Relaxed structures: InTe

One point defect at a time was put into InTe: In vacancy; Te vacancy; In interstitial. The perfect cell has 32 atoms. Its lattice was held, and the atoms relaxed.

A neutral Te vacancy in InTe (Fm-3m), 32-atom cell, relaxed in PBEsol (VASP):
{"group": "I4mm", "cell": {"a": 12.319, "c": 12.319}, "sites": [["In", "2a", 0, 0, 0.3608], ["In", "2a", 0, 0, 0.7532], ["In", "4b", 0, 0.5, 0.2477], ["In", "8c", 0.2487, 0.2487, 0.2445], ["In", "8d", 0, 0.2441, 0.4961], ["In", "8d", 0, 0.2483, 0.9974], ["Te", "2a", 0, 0, 0.9949], ["Te", "4b", 0, 0.5, 0.4964], ["Te", "8c", 0.2478, 0.2478, 0.9936], ["Te", "8d", 0, 0.2451, 0.243], ["Te", "8d", 0, 0.2514, 0.7463]]}

A neutral In interstitial in InTe (Fm-3m), 32-atom cell, relaxed in PBEsol (VASP):
{"group": "I-43m", "cell": {"a": 12.319}, "sites": [["In", "2a", 0, 0, 0], ["In", "8c", 0.1358, 0.1358, 0.8642], ["In", "24g", 0.1207, 0.3738, 0.6262], ["Te", "8c", 0.1431, 0.1431, 0.1431], ["Te", "24g", 0.1216, 0.1216, 0.6244]]}
